Crystal record: Gd2Sn2O7 (C2/m)

Gd2Sn2O7 was built from Gd2Ti2O7 (C2/m) by replacing Ti by Sn.

Method
Structure relaxed by PBEsol in the program VASP. Also run on that structure: the hybrid HSE06 (VASP). Relaxed separately: the machine-learned potential CHGNet 0.3.0.

Computing times, on virtual CPUs of a shared Intel Xeon server
Method | k-points | One run
PBEsol (VASP) | 6×6×6 | 17 min on 16 CPUs
r2SCAN (VASP) | 6×6×6 | 24 min on 12 CPUs
HSE06 (VASP) | 3×3×4 | 38 min on 16 CPUs
HSE06+BSE (VASP) | 4×4×5 | 70 min on 16 CPUs
CHGNet 0.3.0 | n/a | under 1 s on 1 CPU
One run is the wall time to compute the 11-atom cell from scratch, at fixed geometry with those k-points, plus any analysis of its bands, orbitals and charges, which differs between methods. The time of a method with +BSE in its name includes its semilocal bands and screening, but not the run whose gap it borrows.

PBEsol: Without U the 4f levels lie too near the Fermi level. HSE06: An open 4f shell can settle in one of several states. The spins were started parallel, and another order may lie lower.

Properties
Property | Method and value
Band gap (eV) | PBEsol gives 2.34, HSE06 gives 4.22
Formation energy (eV/atom) | PBEsol gives −2.495
Spin moment per atom (μB) | PBEsol gives 1.27, HSE06 gives 1.27
Volume per atom (Å³) | PBEsol gives 16.41, CHGNet 0.3.0 gives 17.00
Bulk modulus (GPa) | CHGNet 0.3.0 gives 95
Harmonic-mean electron mass (m_e) | PBEsol gives 0.436

In PBEsol the valence edge is mainly O p; the conduction edge is mainly Sn s, O p and O s. Excitons were added by the Bethe-Salpeter equation (HSE06+BSE, in VASP), on r2SCAN bands moved rigidly to the gap of HSE06. The equation's k-mesh and limited bands can put its refractive index 5% off, or 10% near the absorption edge. HSE06's gap is often 1 to 3 eV too narrow in a wide-gap crystal, and about 1 eV in a thin film, which puts the excitons too low by as much, and an index up to 15% too high. In HSE06+BSE, the mean refractive index at 589 nm is 1.90.

Experiment
A sample of this composition has been made, with a cell that fits Fd-3m (quoted by Wills et al., 2006).

Stability
At 0 K, CHGNet 0.3.0 finds no imaginary vibration at the zone centre.

Structure
The crystal is monoclinic (C2/m). Its primitive cell in extended XYZ format, in Å:
11
Lattice="3.4509 -4.8828 -0.0069 3.4509 4.8828 -0.0069 -1.0608 0 5.3595" pbc="T T T"
O -0.53 0 2.68
O 2.28 0 3.887
O 3.561 0 1.459
O 1.401 1.666 1.061
O 4.44 -1.666 4.285
O 4.44 1.666 4.285
O 1.401 -1.666 1.061
Sn 1.333 0 2.112
Sn 4.508 0 3.233
Gd 3.451 -1.88 -0.007
Gd 3.451 1.88 -0.007